Relaxed structures: CdAg

In CdAg, every Cd atom was replaced by Li, Mn or Zn. Each began in the structure of CdAg, and the atoms and the lattice relaxed within its symmetry.

CdAg (Pm-3m), relaxed in RPBE (VASP):
{"group": "Pm-3m", "cell": {"a": 3.444}, "sites": [["Ag", "1a", 0, 0, 0], ["Cd", "1b", 0.5, 0.5, 0.5]]}

CdAg (Pm-3m), relaxed in PBE (SIESTA):
{"group": "Pm-3m", "cell": {"a": 3.354}, "sites": [["Ag", "1a", 0, 0, 0], ["Cd", "1b", 0.5, 0.5, 0.5]]}

LiAg (Pm-3m), relaxed in RPBE (VASP):
{"group": "Pm-3m", "cell": {"a": 3.236}, "sites": [["Ag", "1a", 0, 0, 0], ["Li", "1b", 0.5, 0.5, 0.5]]}

LiAg (Pm-3m), relaxed in PBE (SIESTA):
{"group": "Pm-3m", "cell": {"a": 3.159}, "sites": [["Ag", "1a", 0, 0, 0], ["Li", "1b", 0.5, 0.5, 0.5]]}

MnAg (Pm-3m), spin-polarized, not the ground state, relaxed in RPBE (VASP):
{"group": "Pm-3m", "cell": {"a": 3.269}, "sites": [["Ag", "1a", 0, 0, 0], ["Mn", "1b", 0.5, 0.5, 0.5]]}

MnAg (Pm-3m), spin-polarized, not the ground state, relaxed in r2SCAN (our DFT code):
{"group": "Pm-3m", "cell": {"a": 3.219}, "sites": [["Ag", "1a", 0, 0, 0], ["Mn", "1b", 0.5, 0.5, 0.5]]}

MnAg (Pm-3m), spin-polarized, not the ground state, relaxed in PBE (SIESTA):
{"group": "Pm-3m", "cell": {"a": 3.223}, "sites": [["Ag", "1a", 0, 0, 0], ["Mn", "1b", 0.5, 0.5, 0.5]]}

ZnAg (Pm-3m), unstable to distortion according to a learned potential, relaxed in RPBE (VASP):
{"group": "Pm-3m", "cell": {"a": 3.23}, "sites": [["Ag", "1a", 0, 0, 0], ["Zn", "1b", 0.5, 0.5, 0.5]]}

ZnAg (Pm-3m), unstable to distortion according to a learned potential, relaxed in PBE (SIESTA):
{"group": "Pm-3m", "cell": {"a": 3.165}, "sites": [["Ag", "1a", 0, 0, 0], ["Zn", "1b", 0.5, 0.5, 0.5]]}

MnAg (Pm-3m), held on the lattice of CdAg, spin-polarized, relaxed in PBEsol (our DFT code):
{"group": "Pm-3m", "cell": {"a": 3.307}, "sites": [["Ag", "1a", 0, 0, 0], ["Mn", "1b", 0.5, 0.5, 0.5]]}

MnAg (Pm-3m), held on the lattice of CdAg, spin-polarized, relaxed in RPBE (VASP):
{"group": "Pm-3m", "cell": {"a": 3.444}, "sites": [["Ag", "1a", 0, 0, 0], ["Mn", "1b", 0.5, 0.5, 0.5]]}

MnAg (Pm-3m), held on the lattice of CdAg, spin-polarized, relaxed in r2SCAN (our DFT code):
{"group": "Pm-3m", "cell": {"a": 3.343}, "sites": [["Ag", "1a", 0, 0, 0], ["Mn", "1b", 0.5, 0.5, 0.5]]}

MnAg (Pm-3m), held on the lattice of CdAg, spin-polarized, relaxed in PBE (SIESTA):
{"group": "Pm-3m", "cell": {"a": 3.354}, "sites": [["Ag", "1a", 0, 0, 0], ["Mn", "1b", 0.5, 0.5, 0.5]]}
